Relaxed structures: YVO4

One point defect at a time was put into YVO4: O vacancy; Y vacancy; O interstitial. The perfect cell has 24 atoms. Its lattice was held, and the atoms relaxed.

A neutral O vacancy in YVO4 (I41/a), 24-atom cell, spin-polarized, relaxed in r2SCAN:
23
Lattice="3.5549 -5.6016 -0.0439 3.5549 5.6016 -0.0439 0.0879 0 7.1099" pbc="T T T"
O 4.839 -0.495 0.441
Y 2.755 -4.305 0.719
O 4.185 2.324 0.65
V 2.698 1.441 0.896
O 0.467 -0.544 1.099
O 4.784 -3.3 1.248
O 3.004 0.406 2.24
Y 4.58 -1.36 2.612
V 4.383 4.285 2.624
O 5.875 0.553 2.851
O 2.944 3.289 3.107
O 3.974 -3.201 3.94
O 1.453 -0.561 4.141
V 6.22 1.389 4.325
Y 2.66 1.392 4.389
O 4.203 -0.484 4.758
O 4.819 2.251 4.772
O 6.733 0.484 5.696
O 2.358 3.24 5.876
V 4.52 -1.415 6.169
Y 4.532 4.173 6.158
O 3.091 -2.296 6.611
O 2.434 0.561 6.585

A neutral O vacancy in YVO4 (I41/a), 24-atom cell, spin-polarized, relaxed in PBEsol:
23
Lattice="3.5391 -5.5656 -0.0437 3.5391 5.5656 -0.0437 0.0875 0 7.0782" pbc="T T T"
O 4.826 -0.483 0.45
Y 2.734 -4.265 0.72
O 4.184 2.355 0.689
V 2.682 1.448 0.894
O 0.492 -0.534 1.127
O 4.748 -3.264 1.245
O 3.002 0.419 2.241
Y 4.534 -1.334 2.599
V 4.355 4.185 2.589
O 5.845 0.549 2.828
O 2.923 3.261 3.083
O 3.98 -3.183 3.922
O 1.427 -0.592 4.07
V 6.194 1.38 4.308
Y 2.641 1.373 4.379
O 4.172 -0.474 4.725
O 4.78 2.246 4.75
O 6.72 0.468 5.682
O 2.369 3.217 5.846
V 4.505 -1.406 6.139
Y 4.515 4.143 6.132
O 2.421 0.55 6.547
O 3.071 -2.287 6.576

A neutral Y vacancy in YVO4 (I41/a), 24-atom cell, spin-polarized, relaxed in r2SCAN:
23
Lattice="3.5549 -5.6016 -0.0439 3.5549 5.6016 -0.0439 0.0879 0 7.1099" pbc="T T T"
O 4.827 -0.502 0.387
O 4.005 2.4 0.551
V 2.677 1.414 0.856
O 4.905 -3.201 1.117
O 0.527 -0.502 1.324
O 3.005 0.474 2.291
O 2.229 -2.241 2.476
Y 4.397 -1.434 2.453
V 4.385 4.237 2.681
O 5.774 0.36 3.104
O 2.987 3.29 3.065
O 4.131 -3.342 3.902
O 1.261 -0.46 4.235
V 2.721 -4.182 4.411
Y 2.721 1.402 4.411
O 4.181 -0.46 4.587
O 4.866 2.26 4.875
O 6.778 0.36 5.629
O 2.455 3.29 5.756
V 4.613 -1.364 6.097
O 3.213 -2.241 6.346
Y 1.045 -1.434 6.369
O 2.437 0.474 6.53

A neutral Y vacancy in YVO4 (I41/a), 24-atom cell, spin-polarized, relaxed in PBEsol:
23
Lattice="3.5391 -5.5656 -0.0437 3.5391 5.5656 -0.0437 0.0875 0 7.0782" pbc="T T T"
O 4.778 -0.491 0.402
O 3.987 2.398 0.534
V 2.665 1.406 0.852
O 4.882 -3.168 1.126
O 0.552 -0.491 1.301
O 3.016 0.477 2.288
O 2.242 -2.253 2.442
Y 4.391 -1.415 2.469
V 4.384 4.204 2.661
O 2.974 3.269 3.049
O 5.784 0.353 3.081
O 4.131 -3.309 3.902
O 1.289 -0.464 4.186
V 2.709 -4.164 4.391
Y 2.709 1.395 4.391
O 4.129 -0.464 4.596
O 4.826 2.257 4.836
O 6.712 0.353 5.614
O 2.444 3.269 5.733
V 4.573 -1.362 6.077
O 3.176 -2.253 6.34
Y 1.027 -1.415 6.313
O 2.402 0.477 6.494

A neutral O interstitial in YVO4 (I41/a), 24-atom cell, relaxed in r2SCAN:
25
Lattice="3.5549 -5.6016 -0.0439 3.5549 5.6016 -0.0439 0.0879 0 7.1099" pbc="T T T"
O 4.038 2.318 0.419
O 4.879 -0.596 0.454
V 2.642 1.401 0.867
Y 6.166 1.382 0.862
O 0.492 -0.5 1.243
O 4.729 -3.447 1.355
O 3.136 0.485 2.244
O 2.297 -2.305 2.263
Y 4.457 -1.448 2.634
V 4.441 4.194 2.6
O 3.058 3.23 2.9
O 5.848 0.443 3.005
O 4.083 -3.287 3.998
O 1.263 -0.493 4.062
Y 2.688 1.374 4.355
V 6.25 1.399 4.388
O 3.968 -0.534 4.726
O 4.829 2.282 4.774
O 2.505 3.671 5.386
O 6.706 0.578 5.825
Y 1.012 -1.353 6.246
V 4.371 -1.38 6.182
O 1.859 2.669 6.208
O 2.499 0.344 6.633
O 3.01 -2.305 6.664

A neutral O interstitial in YVO4 (I41/a), 24-atom cell, relaxed in PBEsol:
25
Lattice="3.5391 -5.5656 -0.0437 3.5391 5.5656 -0.0437 0.0875 0 7.0782" pbc="T T T"
O 4.022 2.318 0.415
O 4.864 -0.591 0.462
V 2.628 1.396 0.86
Y 6.133 1.371 0.858
O 0.496 -0.485 1.228
O 4.697 -3.424 1.355
O 3.129 0.481 2.237
O 2.291 -2.295 2.254
Y 4.436 -1.439 2.62
V 4.421 4.171 2.588
O 3.035 3.207 2.888
O 5.824 0.434 2.983
O 4.07 -3.261 3.98
O 1.261 -0.481 4.05
Y 2.676 1.369 4.333
V 6.22 1.389 4.369
O 3.954 -0.525 4.69
O 4.799 2.275 4.754
O 2.493 3.635 5.374
O 6.677 0.565 5.805
V 4.343 -1.365 6.155
Y 1.011 -1.341 6.217
O 1.838 2.638 6.191
O 2.988 -2.302 6.639
O 2.513 0.328 6.592
